Crystal record: WMo7N8 (Pmm2)

The starting structure is that of MoN (P6_3/mmc), with 1/8 of the Mo replaced by W in one ordered arrangement.

Method
We optimised the atoms and lattice with plane-wave r2SCAN in our DFT code, keeping the symmetry. For comparison we relaxed it with PBEsol (our DFT code) and the machine-learned potential MACE-MPA-0.

Computing times, on virtual CPUs of a shared Intel Xeon (Granite Rapids) server
Method | k-points | One run
r2SCAN (our DFT code) | 11×3×7 | 3 min on 2 CPUs
r2SCAN (VASP) | 11×3×7 | not given
PBEsol (our DFT code) | 11×3×7 | 3.9 min on 1 CPU
MS2 (VASP) | 11×3×7 | not given
MACE-MPA-0 | n/a | under 1 s on 1 CPU
One run is the wall time to compute the 16-atom cell from scratch, at fixed geometry with those k-points, plus any analysis of its bands, orbitals and charges, which differs between methods.

The density of states is a broadened average over interpolated bands, and can be 20% or more from the value at the Fermi level itself.

Structure
data_WMo7N8
_symmetry_space_group_name_H-M 'Pmm2'
_symmetry_Int_Tables_number 25
_cell_length_a 2.844
_cell_length_b 11.413
_cell_length_c 4.934
_cell_angle_alpha 90
_cell_angle_beta 90
_cell_angle_gamma 90
loop_
_atom_site_label
_atom_site_fract_x
_atom_site_fract_y
_atom_site_fract_z
N1 0.5 0.38 0.8336
N2 0 0.1178 0.6639
N3 0 0.3795 0.3329
N4 0.5 0.1195 0.1691
Mo1 0 0.5 0.0001
Mo2 0 0 0.0005
Mo3 0 0.2508 0.9994
Mo4 0.5 0.5 0.5003
Mo5 0.5 0.2515 0.5014
W1 0.5 0 0.4984

Properties
Formation energy (eV/atom): r2SCAN gives −0.489, PBEsol gives −0.584, MACE-MPA-0 gives −0.384
Bulk modulus (GPa): MACE-MPA-0 gives 415
Density of states within 0.4 eV of E_F (states/eV per atom): r2SCAN gives 0.38, PBEsol gives 0.40

Stability
At 0 K, MACE-MPA-0 finds no imaginary vibration in a supercell of 64 atoms.